Relaxed structures: IrIn2

Biaxial strain was applied to IrIn2 in the (001) plane. Positive strain is tensile. The atoms and the rest of the lattice relaxed, so that the only stress is the imposed one.

IrIn2 (C2/m), relaxed in PBEsol (our DFT code):
{"group": "C2/m", "cell": {"a": 9.639, "b": 3.74, "c": 7.395, "beta": 117.02}, "sites": [["In", "4i", 0.0955, 0.5, 0.8707], ["In", "4i", 0.1651, 0, 0.5698], ["Ir", "4i", 0.1367, 0, 0.1755]]}

IrIn2 (C2/m), relaxed in HISS (our DFT code):
{"group": "C2/m", "cell": {"a": 9.658, "b": 3.666, "c": 7.403, "beta": 115.96}, "sites": [["In", "4i", 0.0993, 0.5, 0.8749], ["In", "4i", 0.165, 0, 0.5714], ["Ir", "4i", 0.1354, 0, 0.1786]]}

IrIn2 (C2/m), relaxed in HSE06 (our DFT code):
{"group": "C2/m", "cell": {"a": 9.708, "b": 3.702, "c": 7.438, "beta": 116.47}, "sites": [["In", "4i", 0.0982, 0.5, 0.8735], ["In", "4i", 0.1651, 0, 0.5705], ["Ir", "4i", 0.1358, 0, 0.1773]]}

IrIn2 (C2/m), relaxed in vdW-DF2 (SIESTA):
{"group": "C2/m", "cell": {"a": 10.194, "b": 4.246, "c": 7.866, "beta": 122.32}, "sites": [["In", "4i", 0.0947, 0.5, 0.8749], ["In", "4i", 0.1699, 0, 0.5668], ["Ir", "4i", 0.1418, 0, 0.17]]}

IrIn2 (C2/m), +1.5% biaxial strain in the (001) plane, relaxed in r2SCAN (our DFT code):
{"group": "C2/m", "cell": {"a": 9.74, "b": 3.887, "c": 7.373, "beta": 118.27}, "sites": [["In", "4i", 0.0952, 0.5, 0.8721], ["In", "4i", 0.1682, 0, 0.5708], ["Ir", "4i", 0.1382, 0, 0.1737]]}

IrIn2 (C2/m), +1.5% biaxial strain in the (001) plane, relaxed in PBEsol (our DFT code):
{"group": "C2/m", "cell": {"a": 9.784, "b": 3.796, "c": 7.362, "beta": 118.31}, "sites": [["In", "4i", 0.0948, 0.5, 0.8695], ["In", "4i", 0.1655, 0, 0.5684], ["Ir", "4i", 0.1378, 0, 0.1736]]}

IrIn2 (C2/m), +1.5% biaxial strain in the (001) plane, relaxed in HSE06 (our DFT code):
{"group": "C2/m", "cell": {"a": 9.852, "b": 3.758, "c": 7.399, "beta": 117.54}, "sites": [["In", "4i", 0.0975, 0.5, 0.8721], ["In", "4i", 0.1659, 0, 0.5697], ["Ir", "4i", 0.1364, 0, 0.1751]]}

IrIn2 (C2/m), +3% biaxial strain in the (001) plane, relaxed in r2SCAN (our DFT code):
{"group": "C2/m", "cell": {"a": 9.887, "b": 3.944, "c": 7.368, "beta": 120.17}, "sites": [["In", "4i", 0.0957, 0.5, 0.8726], ["In", "4i", 0.1677, 0, 0.5675], ["Ir", "4i", 0.1402, 0, 0.1722]]}

IrIn2 (C2/m), +3% biaxial strain in the (001) plane, relaxed in PBEsol (our DFT code):
{"group": "C2/m", "cell": {"a": 9.93, "b": 3.852, "c": 7.344, "beta": 119.92}, "sites": [["In", "4i", 0.0949, 0.5, 0.8696], ["In", "4i", 0.1654, 0, 0.5663], ["Ir", "4i", 0.1393, 0, 0.172]]}

IrIn2 (C2/m), +3% biaxial strain in the (001) plane, relaxed in HSE06 (our DFT code):
{"group": "C2/m", "cell": {"a": 9.996, "b": 3.813, "c": 7.361, "beta": 118.69}, "sites": [["In", "4i", 0.0975, 0.5, 0.8716], ["In", "4i", 0.1668, 0, 0.569], ["Ir", "4i", 0.1371, 0, 0.1728]]}

IrIn2 (C2/m), +4.5% biaxial strain in the (001) plane, relaxed in r2SCAN (our DFT code):
{"group": "C2/m", "cell": {"a": 10.033, "b": 4.002, "c": 7.342, "beta": 121.55}, "sites": [["In", "4i", 0.0967, 0.5, 0.8735], ["In", "4i", 0.1674, 0, 0.5655], ["Ir", "4i", 0.1418, 0, 0.1702]]}

IrIn2 (C2/m), +4.5% biaxial strain in the (001) plane, relaxed in PBEsol (our DFT code):
{"group": "C2/m", "cell": {"a": 10.077, "b": 3.908, "c": 7.322, "beta": 121.49}, "sites": [["In", "4i", 0.0957, 0.5, 0.8705], ["In", "4i", 0.1649, 0, 0.5641], ["Ir", "4i", 0.1412, 0, 0.1706]]}

IrIn2 (C2/m), +4.5% biaxial strain in the (001) plane, relaxed in HISS (our DFT code):
{"group": "C2/m", "cell": {"a": 10.087, "b": 3.831, "c": 7.292, "beta": 119.4}, "sites": [["In", "4i", 0.0989, 0.5, 0.8714], ["In", "4i", 0.1676, 0, 0.5689], ["Ir", "4i", 0.1369, 0, 0.1706]]}

IrIn2 (C2/m), +4.5% biaxial strain in the (001) plane, relaxed in HSE06 (our DFT code):
{"group": "C2/m", "cell": {"a": 10.141, "b": 3.869, "c": 7.33, "beta": 120.14}, "sites": [["In", "4i", 0.0981, 0.5, 0.8714], ["In", "4i", 0.1668, 0, 0.5674], ["Ir", "4i", 0.1381, 0, 0.1701]]}

IrIn2 (C2/m), +4.5% biaxial strain in the (001) plane, relaxed in vdW-DF2 (SIESTA):
{"group": "C2/m", "cell": {"a": 10.666, "b": 4.437, "c": 7.761, "beta": 125.49}, "sites": [["In", "4i", 0.099, 0.5, 0.8791], ["In", "4i", 0.1691, 0, 0.5615], ["Ir", "4i", 0.1449, 0, 0.1641]]}

IrIn2 (C2/m), +4.5% biaxial strain in the (001) plane, other dimensions held, relaxed in r2SCAN (our DFT code):
{"group": "C2/m", "cell": {"a": 10.027, "b": 4.002, "c": 7.459, "beta": 117.67}, "sites": [["In", "4i", 0.1004, 0.5, 0.8813], ["In", "4i", 0.1731, 0, 0.5746], ["Ir", "4i", 0.1368, 0, 0.1716]]}

IrIn2 (C2/m), +4.5% biaxial strain in the (001) plane, other dimensions held, relaxed in PBEsol (our DFT code):
{"group": "C2/m", "cell": {"a": 10.073, "b": 3.908, "c": 7.465, "beta": 118.05}, "sites": [["In", "4i", 0.0989, 0.5, 0.8781], ["In", "4i", 0.1703, 0, 0.5722], ["Ir", "4i", 0.1364, 0, 0.172]]}

IrIn2 (C2/m), +4.5% biaxial strain in the (001) plane, other dimensions held, relaxed in HSE06 (our DFT code):
{"group": "C2/m", "cell": {"a": 10.144, "b": 3.869, "c": 7.506, "beta": 117.5}, "sites": [["In", "4i", 0.101, 0.5, 0.8802], ["In", "4i", 0.1707, 0, 0.573], ["Ir", "4i", 0.1358, 0, 0.1739]]}
